Relaxed structures: BaSi2

In BaSi2, one Si atom in 24 was replaced by Ni or Zn. All runs used one cell of 36 atoms, in which the atoms and the lattice relaxed.

BaSi2 (P6/mmm), relaxed in HISS+SOC:
{"group": "P6/mmm", "cell": {"a": 4.069, "c": 5.127}, "sites": [["Ba", "1a", 0, 0, 0], ["Si", "2d", "1/3", "2/3", 0.5]]}

Ni substituting for Si in BaSi2 (P6/mmm), 1 in 24, relaxed in r2SCAN:
{"group": "R32", "cell": {"a": 14.195, "c": 15.463}, "sites": [["Ba", "9d", 0, 0.3315, 0], ["Ba", "9d", 0, 0.8307, 0], ["Ba", "18f", 0.0022, 0.8328, 0.3324], ["Ni", "3b", 0, 0, 0.5], ["Si", "6c", 0, 0, 0.1494], ["Si", "9e", 0, 0.1574, 0.5], ["Si", "9e", 0, 0.5029, 0.5], ["Si", "9e", 0, 0.6702, 0.5], ["Si", "18f", 0.0011, 0.4961, 0.1725], ["Si", "18f", 0.0014, 0.1663, 0.8205]]}

Ni substituting for Si in BaSi2 (P6/mmm), 1 in 24, relaxed in PBEsol:
{"group": "R32", "cell": {"a": 14.134, "c": 15.02}, "sites": [["Ba", "9e", 0, 0.3331, 0.5], ["Ba", "9e", 0, 0.8328, 0.5], ["Ba", "18f", 0.0003, 0.8327, 0.8311], ["Ni", "3a", 0, 0, 0], ["Si", "6c", 0, 0, 0.3335], ["Si", "9d", 0, 0.1567, 0], ["Si", "9d", 0, 0.502, 0], ["Si", "9d", 0, 0.6698, 0], ["Si", "18f", 0.0003, 0.167, 0.3331], ["Si", "18f", 0.0024, 0.4977, 0.6673]]}

Ni substituting for Si in BaSi2 (P6/mmm), 1 in 24, relaxed in HSE06:
{"group": "R32", "cell": {"a": 14.13, "c": 15.446}, "sites": [["Ba", "9d", 0, 0.3321, 0], ["Ba", "9d", 0, 0.8299, 0], ["Ba", "18f", 0.0022, 0.8322, 0.3332], ["Ni", "3b", 0, 0, 0.5], ["Si", "6c", 0, 0, 0.1457], ["Si", "9e", 0, 0.1578, 0.5], ["Si", "9e", 0, 0.5025, 0.5], ["Si", "9e", 0, 0.6701, 0.5], ["Si", "18f", 0.0003, 0.4951, 0.1746], ["Si", "18f", 0.0013, 0.1655, 0.8171]]}

Ni substituting for Si in BaSi2 (P6/mmm), 1 in 24, relaxed in HISS+SOC:
{"group": "R32", "cell": {"a": 14.056, "c": 15.518}, "sites": [["Ba", "9d", 0, 0.3324, 0], ["Ba", "9d", 0, 0.8297, 0], ["Ba", "18f", 0.0022, 0.8322, 0.3338], ["Ni", "3b", 0, 0, 0.5], ["Si", "6c", 0, 0, 0.1456], ["Si", "9e", 0, 0.158, 0.5], ["Si", "9e", 0, 0.5021, 0.5], ["Si", "9e", 0, 0.6697, 0.5], ["Si", "18f", 0, 0.4949, 0.1753], ["Si", "18f", 0.0013, 0.1652, 0.8162]]}

Zn substituting for Si in BaSi2 (P6/mmm), 1 in 24, relaxed in r2SCAN:
{"group": "R32", "cell": {"a": 14.243, "c": 15.487}, "sites": [["Ba", "9e", 0, 0.3341, 0.5], ["Ba", "9e", 0, 0.8318, 0.5], ["Ba", "18f", 0.0027, 0.8309, 0.1667], ["Si", "6c", 0, 0, 0.3116], ["Si", "9d", 0, 0.1678, 0], ["Si", "9d", 0, 0.4991, 0], ["Si", "9d", 0, 0.6665, 0], ["Si", "18f", 0.0007, 0.1649, 0.6541], ["Si", "18f", 0.0022, 0.5005, 0.3415], ["Zn", "3a", 0, 0, 0]]}

Zn substituting for Si in BaSi2 (P6/mmm), 1 in 24, relaxed in PBEsol:
{"group": "R32", "cell": {"a": 14.165, "c": 15.076}, "sites": [["Ba", "9e", 0, 0.334, 0.5], ["Ba", "9e", 0, 0.8326, 0.5], ["Ba", "18f", 0.0022, 0.831, 0.1674], ["Si", "6c", 0, 0, 0.3145], ["Si", "9d", 0, 0.1672, 0], ["Si", "9d", 0, 0.4992, 0], ["Si", "9d", 0, 0.6665, 0], ["Si", "18f", 0.0004, 0.1652, 0.6564], ["Si", "18f", 0.0015, 0.5001, 0.3394], ["Zn", "3a", 0, 0, 0]]}

Zn substituting for Si in BaSi2 (P6/mmm), 1 in 24, relaxed in HSE06:
{"group": "R32", "cell": {"a": 14.187, "c": 15.48}, "sites": [["Ba", "9e", 0, 0.3339, 0.5], ["Ba", "9e", 0, 0.8307, 0.5], ["Ba", "18f", 0.0037, 0.8305, 0.1661], ["Si", "6c", 0, 0, 0.3076], ["Si", "9d", 0, 0.1692, 0], ["Si", "9d", 0, 0.4988, 0], ["Si", "9d", 0, 0.6667, 0], ["Si", "18f", 0.0007, 0.164, 0.6508], ["Si", "18f", 0.0034, 0.5008, 0.3449], ["Zn", "3a", 0, 0, 0]]}

Zn substituting for Si in BaSi2 (P6/mmm), 1 in 24, relaxed in HISS+SOC:
{"group": "R32", "cell": {"a": 14.104, "c": 15.552}, "sites": [["Ba", "9e", 0, 0.3339, 0.5], ["Ba", "9e", 0, 0.8304, 0.5], ["Ba", "18f", 0.0038, 0.8304, 0.1658], ["Si", "6c", 0, 0, 0.307], ["Si", "9d", 0, 0.1693, 0], ["Si", "9d", 0, 0.4989, 0], ["Si", "9d", 0, 0.6667, 0], ["Si", "18f", 0.0005, 0.1638, 0.6503], ["Si", "18f", 0.0036, 0.5007, 0.3452], ["Zn", "3a", 0, 0, 0]]}
